Ba5Ni5Sb (P-6m2)

The starting structure is that of Ba5Al5Sn (P-6m2), with Al replaced by Ni, and Sn replaced by Sb.

Method
VASP relaxed the atoms and the lattice in PBE, with PBE PAW potentials (Ni_pv, Sb, Ba_sv_GW), a 520 eV cutoff, Gaussian smearing of 0.1 eV and 5×5×3 k-points along the computed cell's own vectors. The spins are collinear and spin–orbit coupling is left out, so no moment has an orbital part. An atom's moment is the part within a sphere round it, so the atoms' moments needn't add up to the cell's.

Computing times, on virtual CPUs of a shared Intel Xeon server
Method | k-points | Work | Runs | Total CPU time
PBE (VASP) | 5×5×3 | 1 cell of 11 atoms, relaxed | 8 | 25 h
A total includes any relaxation, mostly from another method's geometry, and further runs for band edges, spin states, other properties or references, whose cells and meshes can differ.

The PBE formation energy is against the pure elements, each relaxed by the same method, and has no fitted corrections. In a test on known compounds, such values lay typically 0.05 eV per atom from measured enthalpies, and over 0.18 in one case of ten. It doesn't show whether the crystal is stable against other compounds.

Structure
The crystal is hexagonal (P-6m2). Its 11-atom cell in JSON:
{"lattice_angstrom": [[5.8341, 0.0, 0.0], [-2.9171, 5.0525, 0.0], [0.0, 0.0, 10.295]], "species": ["Ni", "Ni", "Ni", "Ni", "Ni", "Sb", "Ba", "Ba", "Ba", "Ba", "Ba"], "fractional": [[0.9395, 0.4698, 0.5], [0.3333, 0.6667, 0.6265], [0.5302, 0.4698, 0.5], [0.5302, 0.0605, 0.5], [0.3333, 0.6667, 0.3735], [0.0, 0.0, 0.0], [0.6667, 0.3333, 0.7769], [0.6667, 0.3333, 0.2231], [0.0, 0.0, 0.6589], [0.0, 0.0, 0.3411], [0.3333, 0.6667, 0.0]]}

Spin moments in μB, in the same order of atoms:
PBE: 0.00 0.00 0.00 0.00 0.00 0.00 0.00 0.00 0.00 0.00 0.00

Results
Net spin moment of the 11-atom cell: PBE gives 0.00 μB
Formation energy: PBE gives −0.160 eV/atom
Volume: PBE gives 27.59 Å³ per atom

In PBE the state given has no atom with a moment of 0.1 μB or more, and no gap or one of under 0.1 eV. Its spins started with sizes of 1.5 μB on Ni. The crystal was first relaxed from a start with parallel spins, and two other patterns of signs were then tried at that geometry. Both ended with much the same moments as the first. An order that wasn't tried may lie lower. The relaxation kept the symmetry of the atoms and their starting spins. Any distortions of under 0.02 Å were then averaged out.